Relaxed structures: Hf5Ga2Sb

In Hf5Ga2Sb, one Sb atom in 4 was replaced by As or Sn. All runs used one cell of 32 atoms, in which the atoms and the lattice relaxed.

As substituting for Sb in Hf5Ga2Sb (Fmmm), 1 in 4, relaxed in r2SCAN:
{"group": "C222", "cell": {"a": 10.065, "b": 12.455, "c": 10.072}, "sites": [["As", "2a", 0, 0, 0], ["Ga", "4k", 0.25, 0.25, 0.112], ["Ga", "4k", 0.25, 0.25, 0.3856], ["Ga", "8l", 0.1137, 0.2524, 0.7509], ["Hf", "4g", 0, 0.2512, 0], ["Hf", "4h", 0, 0.2498, 0.5], ["Hf", "8l", 0.0885, 0.1004, 0.2424], ["Hf", "8l", 0.0937, 0.4008, 0.25], ["Hf", "8l", 0.2415, 0.0982, 0.9093], ["Hf", "8l", 0.2494, 0.1005, 0.5929], ["Sb", "2b", 0, 0.5, 0], ["Sb", "2c", 0, 0.5, 0.5], ["Sb", "2d", 0, 0, 0.5]]}

As substituting for Sb in Hf5Ga2Sb (Fmmm), 1 in 4, relaxed in PBEsol:
{"group": "C222", "cell": {"a": 10.011, "b": 12.304, "c": 10.014}, "sites": [["As", "2a", 0, 0, 0], ["Ga", "4k", 0.25, 0.25, 0.1119], ["Ga", "4k", 0.25, 0.25, 0.3859], ["Ga", "8l", 0.1133, 0.2523, 0.7508], ["Hf", "4g", 0, 0.2503, 0], ["Hf", "4h", 0, 0.2498, 0.5], ["Hf", "8l", 0.0894, 0.0992, 0.2427], ["Hf", "8l", 0.0941, 0.4017, 0.2498], ["Hf", "8l", 0.2419, 0.0974, 0.9089], ["Hf", "8l", 0.2494, 0.0996, 0.5932], ["Sb", "2b", 0, 0.5, 0], ["Sb", "2c", 0, 0.5, 0.5], ["Sb", "2d", 0, 0, 0.5]]}

As substituting for Sb in Hf5Ga2Sb (Fmmm), 1 in 4, relaxed in HSE06:
{"group": "C222", "cell": {"a": 10.093, "b": 12.48, "c": 10.102}, "sites": [["As", "2a", 0, 0, 0], ["Ga", "4k", 0.25, 0.25, 0.1114], ["Ga", "4k", 0.25, 0.25, 0.3862], ["Ga", "8l", 0.1134, 0.2526, 0.7509], ["Hf", "4g", 0, 0.2516, 0], ["Hf", "4h", 0, 0.2499, 0.5], ["Hf", "8l", 0.0882, 0.1006, 0.2423], ["Hf", "8l", 0.0938, 0.4012, 0.2501], ["Hf", "8l", 0.2411, 0.0978, 0.9089], ["Hf", "8l", 0.2493, 0.0999, 0.5935], ["Sb", "2b", 0, 0.5, 0], ["Sb", "2c", 0, 0.5, 0.5], ["Sb", "2d", 0, 0, 0.5]]}

Sn substituting for Sb in Hf5Ga2Sb (Fmmm), 1 in 4, relaxed in r2SCAN:
{"group": "C222", "cell": {"a": 10.133, "b": 12.464, "c": 10.141}, "sites": [["Ga", "4k", 0.25, 0.25, 0.1122], ["Ga", "4k", 0.25, 0.25, 0.3878], ["Ga", "8l", 0.1128, 0.2499, 0.7499], ["Hf", "4g", 0, 0.2497, 0], ["Hf", "4h", 0, 0.25, 0.5], ["Hf", "8l", 0.0918, 0.3989, 0.2503], ["Hf", "8l", 0.0921, 0.1008, 0.2504], ["Hf", "8l", 0.2498, 0.3997, 0.9069], ["Hf", "8l", 0.2498, 0.3997, 0.5926], ["Sb", "2b", 0, 0.5, 0], ["Sb", "2c", 0, 0.5, 0.5], ["Sb", "2d", 0, 0, 0.5], ["Sn", "2a", 0, 0, 0]]}

Sn substituting for Sb in Hf5Ga2Sb (Fmmm), 1 in 4, relaxed in PBEsol:
{"group": "C222", "cell": {"a": 10.076, "b": 12.317, "c": 10.081}, "sites": [["Ga", "4k", 0.25, 0.25, 0.112], ["Ga", "4k", 0.25, 0.25, 0.388], ["Ga", "8l", 0.1123, 0.25, 0.7499], ["Hf", "4g", 0, 0.2498, 0], ["Hf", "4h", 0, 0.2501, 0.5], ["Hf", "8l", 0.0926, 0.4002, 0.2503], ["Hf", "8l", 0.0927, 0.0996, 0.2504], ["Hf", "8l", 0.2498, 0.4006, 0.9066], ["Hf", "8l", 0.2499, 0.4006, 0.593], ["Sb", "2b", 0, 0.5, 0], ["Sb", "2c", 0, 0.5, 0.5], ["Sb", "2d", 0, 0, 0.5], ["Sn", "2a", 0, 0, 0]]}

Sn substituting for Sb in Hf5Ga2Sb (Fmmm), 1 in 4, relaxed in HSE06:
{"group": "C222", "cell": {"a": 10.162, "b": 12.485, "c": 10.177}, "sites": [["Ga", "4k", 0.25, 0.25, 0.1111], ["Ga", "4k", 0.25, 0.25, 0.3891], ["Ga", "8l", 0.1128, 0.25, 0.7499], ["Hf", "4g", 0, 0.2499, 0], ["Hf", "4h", 0, 0.2501, 0.5], ["Hf", "8l", 0.0912, 0.3986, 0.2505], ["Hf", "8l", 0.0915, 0.1012, 0.2507], ["Hf", "8l", 0.2497, 0.4006, 0.9056], ["Hf", "8l", 0.2499, 0.4006, 0.5937], ["Sb", "2b", 0, 0.5, 0], ["Sb", "2c", 0, 0.5, 0.5], ["Sb", "2d", 0, 0, 0.5], ["Sn", "2a", 0, 0, 0]]}

Sn substituting for Sb in Hf5Ga2Sb (Fmmm), 1 in 4, relaxed in HISS:
{"group": "C222", "cell": {"a": 10.12, "b": 12.498, "c": 10.144}, "sites": [["Ga", "4k", 0.25, 0.25, 0.1113], ["Ga", "4k", 0.25, 0.25, 0.389], ["Ga", "8l", 0.1136, 0.2498, 0.7497], ["Hf", "4g", 0, 0.2496, 0], ["Hf", "4h", 0, 0.25, 0.5], ["Hf", "8l", 0.0902, 0.3974, 0.2505], ["Hf", "8l", 0.0909, 0.1022, 0.2509], ["Hf", "8l", 0.2494, 0.4, 0.9055], ["Hf", "8l", 0.2498, 0.4, 0.5934], ["Sb", "2b", 0, 0.5, 0], ["Sb", "2c", 0, 0.5, 0.5], ["Sb", "2d", 0, 0, 0.5], ["Sn", "2a", 0, 0, 0]]}
